Relaxed structures: In2Te3

In In2Te3, one In atom in 14 was replaced by Al, Si or Hg. All runs used one cell of 35 atoms, in which the atoms and the lattice relaxed.

Al substituting for In in In2Te3 (R-3m), 1 in 14, relaxed in rVV10:
{"group": "R3", "cell": {"a": 11.553, "c": 29.01}, "sites": [["Al", "3a", 0, 0, 0.3981], ["In", "3a", 0, 0, 0.5995], ["In", "9b", 0.0466, 0.2362, 0.2659], ["In", "9b", 0.0496, 0.2409, 0.0684], ["In", "9b", 0.1437, 0.7167, 0.4015], ["In", "9b", 0.1458, 0.7153, 0.5984], ["Te", "3a", 0, 0, 0.2119], ["Te", "3a", 0, 0, 0.7878], ["Te", "3a", 0, 0, 0.9998], ["Te", "9b", 0.0441, 0.2218, 0.4512], ["Te", "9b", 0.0488, 0.2401, 0.8789], ["Te", "9b", 0.0518, 0.2401, 0.6672], ["Te", "9b", 0.1424, 0.7146, 0.2133], ["Te", "9b", 0.1436, 0.7159, 0.7875], ["Te", "9b", 0.1521, 0.7115, 0.002]]}

Al substituting for In in In2Te3 (R-3m), 1 in 14, relaxed in HSE06+D3(BJ):
{"group": "R3", "cell": {"a": 11.088, "c": 28.284}, "sites": [["Al", "3a", 0, 0, 0.3972], ["In", "3a", 0, 0, 0.5996], ["In", "9b", 0.0467, 0.2364, 0.2662], ["In", "9b", 0.0496, 0.2413, 0.0684], ["In", "9b", 0.1439, 0.7168, 0.4014], ["In", "9b", 0.1451, 0.7141, 0.5988], ["Te", "3a", 0, 0, 0.2124], ["Te", "3a", 0, 0, 0.7873], ["Te", "3a", 0, 0, 0.9997], ["Te", "9b", 0.0447, 0.2223, 0.4508], ["Te", "9b", 0.0478, 0.2398, 0.8794], ["Te", "9b", 0.0521, 0.2403, 0.6672], ["Te", "9b", 0.142, 0.7144, 0.214], ["Te", "9b", 0.1436, 0.7158, 0.7869], ["Te", "9b", 0.1516, 0.7126, 0.0017]]}

Si substituting for In in In2Te3 (R-3m), 1 in 14, relaxed in rVV10:
{"group": "R3", "cell": {"a": 11.537, "c": 29.099}, "sites": [["In", "3a", 0, 0, 0.5998], ["In", "9b", 0.047, 0.2395, 0.2657], ["In", "9b", 0.0531, 0.2402, 0.0679], ["In", "9b", 0.1372, 0.7059, 0.5993], ["In", "9b", 0.1437, 0.7163, 0.4006], ["Si", "3a", 0, 0, 0.4033], ["Te", "3a", 0, 0, 0.0011], ["Te", "3a", 0, 0, 0.2128], ["Te", "3a", 0, 0, 0.7879], ["Te", "9b", 0.0392, 0.2348, 0.8789], ["Te", "9b", 0.0436, 0.218, 0.4512], ["Te", "9b", 0.0438, 0.2364, 0.6679], ["Te", "9b", 0.1404, 0.7168, 0.9988], ["Te", "9b", 0.1423, 0.7139, 0.2131], ["Te", "9b", 0.1456, 0.7207, 0.7883]]}

Hg substituting for In in In2Te3 (R-3m), 1 in 14, relaxed in rVV10:
{"group": "R3", "cell": {"a": 11.642, "c": 28.649}, "sites": [["Hg", "3a", 0, 0, 0.4026], ["In", "3a", 0, 0, 0.598], ["In", "9b", 0.0476, 0.2381, 0.0683], ["In", "9b", 0.0483, 0.239, 0.2654], ["In", "9b", 0.1387, 0.7102, 0.5989], ["In", "9b", 0.1435, 0.7148, 0.4016], ["Te", "3a", 0, 0, 0.0002], ["Te", "3a", 0, 0, 0.2123], ["Te", "3a", 0, 0, 0.7885], ["Te", "9b", 0.0439, 0.2368, 0.8783], ["Te", "9b", 0.0458, 0.2361, 0.6664], ["Te", "9b", 0.0483, 0.2403, 0.4549], ["Te", "9b", 0.1409, 0.7158, 0.9998], ["Te", "9b", 0.1428, 0.7144, 0.2111], ["Te", "9b", 0.1428, 0.7143, 0.7881]]}

Hg substituting for In in In2Te3 (R-3m), 1 in 14, relaxed in HSE06+D3(BJ):
{"group": "R3", "cell": {"a": 11.171, "c": 27.888}, "sites": [["Hg", "3a", 0, 0, 0.5935], ["In", "3a", 0, 0, 0.4021], ["In", "9b", 0.0434, 0.8033, 0.0677], ["In", "9b", 0.0464, 0.8097, 0.2654], ["In", "9b", 0.1432, 0.4282, 0.4012], ["In", "9b", 0.1439, 0.4299, 0.5989], ["Te", "3a", 0, 0, 0.2118], ["Te", "3a", 0, 0, 0.7874], ["Te", "3a", 0, 0, 0.9996], ["Te", "9b", 0.0478, 0.8096, 0.8788], ["Te", "9b", 0.0486, 0.8106, 0.4555], ["Te", "9b", 0.0488, 0.8063, 0.6671], ["Te", "9b", 0.1392, 0.4236, 0.2128], ["Te", "9b", 0.1409, 0.4308, 0.7874], ["Te", "9b", 0.1435, 0.4309, 0.0003]]}
